Relaxed structures: ScPd5Ag2

Films of ScPd5Ag2 with (100) faces were cut to different thicknesses. Each has the bulk's composition, and bare surfaces. Indices refer to the conventional cell of the ordered crystal (I4/mmm). On the tetragonal axes of the simpler crystal in which Sc and Pd aren't told apart, (100) is of the type {110}. The in-plane lattice was held at the bulk's, and all atoms relaxed.

ScPd5Ag2 (I4/mmm), relaxed in PBEsol:
{"group": "I4/mmm", "cell": {"a": 3.98, "c": 15.607}, "sites": [["Ag", "4e", 0, 0, 0.2503], ["Pd", "2b", 0, 0, 0.5], ["Pd", "8g", 0, 0.5, 0.1229], ["Sc", "2a", 0, 0, 0]]}

ScPd5Ag2 (I4/mmm), relaxed in r2SCAN+D3(BJ):
{"group": "I4/mmm", "cell": {"a": 3.999, "c": 15.575}, "sites": [["Ag", "4e", 0, 0, 0.2505], ["Pd", "2b", 0, 0, 0.5], ["Pd", "8g", 0, 0.5, 0.1226], ["Sc", "2a", 0, 0, 0]]}

The (100) surface of ScPd5Ag2 (I4/mmm), 4.0 Å film, relaxed in r2SCAN:
16
Lattice="15.6734 0 0 0 4.0272 0 0 0 14.99" pbc="T T F"
Pd 5.902 0 6.547
Pd 9.772 0 6.547
Pd 0 2.014 6.541
Ag 3.92 2.014 6.464
Ag 11.754 2.014 6.464
Pd 1.948 0 6.551
Pd 13.726 0 6.551
Sc 7.837 2.014 6.729
Sc 0 0 8.261
Pd 7.837 0 8.449
Pd 1.935 2.014 8.443
Pd 5.889 2.014 8.439
Pd 9.784 2.014 8.439
Pd 13.738 2.014 8.443
Ag 3.917 0 8.526
Ag 11.756 0 8.526

The (100) surface of ScPd5Ag2 (I4/mmm), 4.0 Å film, relaxed in PBEsol:
16
Lattice="15.6073 0 0 0 3.9803 0 0 0 14.99" pbc="T T F"
Pd 5.845 0 6.52
Pd 9.762 0 6.52
Ag 3.885 1.99 6.477
Ag 11.722 1.99 6.477
Pd 1.909 0 6.607
Pd 13.699 0 6.607
Pd 0 1.99 6.628
Sc 7.804 1.99 6.625
Sc 0 0 8.365
Pd 7.804 0 8.362
Pd 5.895 1.99 8.383
Pd 9.712 1.99 8.383
Ag 3.919 0 8.513
Ag 11.689 0 8.513
Pd 1.959 1.99 8.47
Pd 13.649 1.99 8.47

The (100) surface of ScPd5Ag2 (I4/mmm), 4.0 Å film, relaxed in r2SCAN+D3(BJ):
16
Lattice="15.5752 0 0 0 3.9991 0 0 0 14.99" pbc="T T F"
Pd 1.939 0 6.537
Pd 5.868 0 6.544
Pd 9.707 0 6.544
Pd 13.636 0 6.537
Pd 0 2 6.526
Ag 3.899 2 6.454
Ag 11.676 2 6.454
Sc 7.788 2 6.721
Sc 0 0 8.269
Pd 1.92 2 8.446
Pd 13.656 2 8.446
Ag 3.889 0 8.536
Pd 7.788 0 8.464
Ag 11.686 0 8.536
Pd 5.849 2 8.453
Pd 9.727 2 8.453

The (100) surface of ScPd5Ag2 (I4/mmm), 6.0 Å film, relaxed in r2SCAN:
24
Lattice="15.6734 0 0 0 4.0272 0 0 0 16.9799" pbc="T T F"
Ag 3.886 2.014 6.41
Ag 11.788 2.014 6.41
Pd 5.931 0 6.542
Pd 9.742 0 6.542
Pd 1.87 0 6.563
Pd 13.804 0 6.563
Pd 0 2.014 6.562
Sc 7.837 2.014 6.634
Sc 0 0 8.49
Ag 3.895 0 8.49
Pd 7.837 0 8.49
Ag 11.778 0 8.49
Pd 1.974 2.014 8.49
Pd 5.877 2.014 8.49
Pd 9.796 2.014 8.49
Pd 13.7 2.014 8.49
Sc 7.837 2.014 10.346
Pd 1.87 0 10.417
Pd 5.931 0 10.438
Pd 9.742 0 10.438
Pd 13.804 0 10.417
Pd 0 2.014 10.417
Ag 3.886 2.014 10.57
Ag 11.788 2.014 10.57

The (100) surface of ScPd5Ag2 (I4/mmm), 6.0 Å film, relaxed in PBEsol:
24
Lattice="15.6073 0 0 0 3.9803 0 0 0 16.9799" pbc="T T F"
Ag 3.88 1.99 6.442
Ag 11.727 1.99 6.442
Pd 1.866 0 6.581
Pd 5.896 0 6.571
Pd 9.712 0 6.571
Pd 13.742 0 6.581
Pd 0 1.99 6.587
Sc 7.804 1.99 6.627
Sc 0 0 8.49
Ag 3.877 0 8.49
Pd 7.804 0 8.49
Ag 11.73 0 8.49
Pd 1.965 1.99 8.49
Pd 5.857 1.99 8.49
Pd 9.751 1.99 8.49
Pd 13.642 1.99 8.49
Pd 1.866 0 10.399
Pd 5.896 0 10.409
Pd 9.712 0 10.409
Pd 13.742 0 10.399
Pd 0 1.99 10.393
Sc 7.804 1.99 10.353
Ag 3.88 1.99 10.538
Ag 11.727 1.99 10.538

The (100) surface of ScPd5Ag2 (I4/mmm), 6.0 Å film, relaxed in r2SCAN+D3(BJ):
24
Lattice="15.5752 0 0 0 3.9991 0 0 0 16.9799" pbc="T T F"
Ag 3.863 2 6.401
Ag 11.712 2 6.401
Pd 5.893 0 6.531
Pd 9.682 0 6.531
Pd 1.864 0 6.552
Pd 13.711 0 6.552
Pd 0 2 6.554
Sc 7.788 2 6.623
Sc 0 0 8.49
Ag 3.873 0 8.49
Pd 7.788 0 8.49
Ag 11.703 0 8.49
Pd 1.96 2 8.49
Pd 5.837 2 8.49
Pd 9.738 2 8.49
Pd 13.615 2 8.49
Pd 1.864 0 10.428
Pd 5.893 0 10.449
Pd 9.682 0 10.449
Pd 13.711 0 10.428
Pd 0 2 10.426
Sc 7.788 2 10.357
Ag 3.863 2 10.579
Ag 11.712 2 10.579

The (100) surface of ScPd5Ag2 (I4/mmm), 8.0 Å film, relaxed in r2SCAN:
32
Lattice="15.6734 0 0 0 4.0272 0 0 0 18.9698" pbc="T T F"
Ag 3.887 2.014 6.407
Ag 11.786 2.014 6.407
Pd 1.882 0 6.536
Pd 5.94 0 6.521
Pd 9.733 0 6.521
Pd 13.792 0 6.536
Pd 0 2.014 6.565
Sc 7.837 2.014 6.618
Ag 3.91 0 8.446
Ag 11.764 0 8.446
Sc 0 0 8.463
Pd 7.837 0 8.471
Pd 1.95 2.014 8.49
Pd 5.899 2.014 8.467
Pd 9.775 2.014 8.467
Pd 13.723 2.014 8.49
Pd 1.938 0 10.503
Pd 5.886 0 10.479
Pd 9.787 0 10.479
Pd 13.735 0 10.503
Pd 0 2.014 10.499
Ag 3.927 2.014 10.524
Sc 7.837 2.014 10.506
Ag 11.746 2.014 10.524
Sc 0 0 12.351
Pd 7.837 0 12.405
Pd 1.897 2.014 12.449
Pd 5.955 2.014 12.434
Pd 9.718 2.014 12.434
Pd 13.777 2.014 12.449
Ag 3.949 0 12.563
Ag 11.724 0 12.563

The (100) surface of ScPd5Ag2 (I4/mmm), 8.0 Å film, relaxed in PBEsol:
32
Lattice="15.6073 0 0 0 3.9803 0 0 0 18.9698" pbc="T T F"
Ag 3.873 1.99 6.452
Ag 11.734 1.99 6.452
Pd 1.868 0 6.581
Pd 5.894 0 6.558
Pd 9.713 0 6.558
Pd 13.74 0 6.581
Pd 0 1.99 6.6
Sc 7.804 1.99 6.607
Sc 0 0 8.498
Ag 3.89 0 8.465
Pd 7.804 0 8.463
Ag 11.718 0 8.465
Pd 1.944 1.99 8.506
Pd 5.873 1.99 8.475
Pd 9.735 1.99 8.475
Pd 13.663 1.99 8.506
Pd 1.931 0 10.494
Pd 5.86 0 10.464
Pd 9.748 0 10.464
Pd 13.676 0 10.494
Pd 0 1.99 10.507
Ag 3.914 1.99 10.505
Sc 7.804 1.99 10.472
Ag 11.693 1.99 10.505
Sc 0 0 12.363
Pd 7.804 0 12.37
Pd 1.909 1.99 12.412
Pd 5.936 1.99 12.389
Pd 9.671 1.99 12.389
Pd 13.698 1.99 12.412
Ag 3.931 0 12.518
Ag 11.677 0 12.518

The (100) surface of ScPd5Ag2 (I4/mmm), 8.0 Å film, relaxed in r2SCAN+D3(BJ):
32
Lattice="15.5752 0 0 0 3.9991 0 0 0 18.9698" pbc="T T F"
Ag 3.866 2 6.402
Ag 11.709 2 6.402
Pd 1.874 0 6.53
Pd 5.901 0 6.515
Pd 9.674 0 6.515
Pd 13.701 0 6.53
Pd 0 2 6.559
Sc 7.788 2 6.607
Ag 3.886 0 8.448
Ag 11.689 0 8.448
Sc 0 0 8.469
Pd 7.788 0 8.472
Pd 1.938 2 8.491
Pd 5.859 2 8.469
Pd 9.717 2 8.469
Pd 13.637 2 8.491
Pd 1.929 0 10.501
Pd 5.849 0 10.479
Pd 9.726 0 10.479
Pd 13.646 0 10.501
Pd 0 2 10.498
Ag 3.901 2 10.522
Sc 7.788 2 10.501
Ag 11.674 2 10.522
Sc 0 0 12.363
Pd 7.788 0 12.41
Pd 5.913 2 12.439
Pd 9.662 2 12.439
Pd 1.886 2 12.455
Pd 13.689 2 12.455
Ag 3.922 0 12.567
Ag 11.653 0 12.567

The (100) surface of ScPd5Ag2 (I4/mmm), 9.9 Å film, relaxed in r2SCAN:
40
Lattice="15.6734 0 0 0 4.0272 0 0 0 20.9598" pbc="T T F"
Ag 3.88 2.014 6.393
Ag 11.793 2.014 6.393
Pd 1.876 0 6.543
Pd 5.946 0 6.496
Pd 9.727 0 6.496
Pd 13.797 0 6.543
Pd 0 2.014 6.562
Sc 7.837 2.014 6.601
Ag 3.923 0 8.434
Ag 11.751 0 8.434
Pd 5.901 2.014 8.449
Pd 9.773 2.014 8.449
Sc 0 0 8.466
Pd 7.837 0 8.46
Pd 1.952 2.014 8.486
Pd 13.721 2.014 8.486
Pd 1.934 0 10.48
Pd 5.924 0 10.48
Pd 9.749 0 10.48
Pd 13.74 0 10.48
Pd 0 2.014 10.48
Ag 3.93 2.014 10.48
Sc 7.837 2.014 10.48
Ag 11.744 2.014 10.48
Sc 0 0 12.494
Ag 3.923 0 12.526
Pd 7.837 0 12.5
Ag 11.751 0 12.526
Pd 1.952 2.014 12.474
Pd 5.901 2.014 12.511
Pd 9.773 2.014 12.511
Pd 13.721 2.014 12.474
Pd 1.876 0 14.417
Pd 13.797 0 14.417
Pd 0 2.014 14.397
Sc 7.837 2.014 14.359
Pd 5.946 0 14.464
Pd 9.727 0 14.464
Ag 3.88 2.014 14.567
Ag 11.793 2.014 14.567

The (100) surface of ScPd5Ag2 (I4/mmm), 9.9 Å film, relaxed in PBEsol:
40
Lattice="15.6073 0 0 0 3.9803 0 0 0 20.9598" pbc="T T F"
Pd 5.903 0 6.547
Pd 9.704 0 6.547
Ag 3.875 1.99 6.451
Ag 11.732 1.99 6.451
Pd 1.874 0 6.588
Pd 13.734 0 6.588
Pd 0 1.99 6.608
Sc 7.804 1.99 6.612
Sc 0 0 8.491
Ag 3.905 0 8.466
Pd 7.804 0 8.472
Ag 11.703 0 8.466
Pd 1.95 1.99 8.508
Pd 5.876 1.99 8.472
Pd 9.731 1.99 8.472
Pd 13.658 1.99 8.508
Pd 1.931 0 10.48
Pd 5.896 0 10.48
Pd 9.712 0 10.48
Pd 13.676 0 10.48
Pd 0 1.99 10.48
Ag 3.92 1.99 10.48
Sc 7.804 1.99 10.48
Ag 11.687 1.99 10.48
Sc 0 0 12.469
Ag 3.905 0 12.494
Pd 7.804 0 12.487
Ag 11.703 0 12.494
Pd 1.95 1.99 12.452
Pd 5.876 1.99 12.488
Pd 9.731 1.99 12.488
Pd 13.658 1.99 12.452
Sc 7.804 1.99 14.348
Pd 1.874 0 14.372
Pd 5.903 0 14.413
Pd 9.704 0 14.413
Pd 13.734 0 14.372
Pd 0 1.99 14.352
Ag 3.875 1.99 14.509
Ag 11.732 1.99 14.509

The (100) surface of ScPd5Ag2 (I4/mmm), 9.9 Å film, relaxed in r2SCAN+D3(BJ):
40
Lattice="15.5752 0 0 0 3.9991 0 0 0 20.9598" pbc="T T F"
Ag 3.86 2 6.395
Ag 11.715 2 6.395
Pd 1.871 0 6.54
Pd 5.906 0 6.497
Pd 9.669 0 6.497
Pd 13.705 0 6.54
Pd 0 2 6.56
Sc 7.788 2 6.597
Ag 3.898 0 8.442
Ag 11.678 0 8.442
Sc 0 0 8.47
Pd 7.788 0 8.467
Pd 1.94 2 8.49
Pd 5.861 2 8.457
Pd 9.714 2 8.457
Pd 13.635 2 8.49
Pd 1.922 0 10.48
Pd 5.883 0 10.48
Pd 9.692 0 10.48
Pd 13.653 0 10.48
Pd 0 2 10.48
Ag 3.904 2 10.48
Sc 7.788 2 10.48
Ag 11.671 2 10.48
Sc 0 0 12.49
Ag 3.898 0 12.518
Pd 7.788 0 12.493
Ag 11.678 0 12.518
Pd 1.94 2 12.47
Pd 5.861 2 12.503
Pd 9.714 2 12.503
Pd 13.635 2 12.47
Pd 1.871 0 14.42
Pd 13.705 0 14.42
Pd 0 2 14.399
Sc 7.788 2 14.363
Pd 5.906 0 14.463
Pd 9.669 0 14.463
Ag 3.86 2 14.565
Ag 11.715 2 14.565
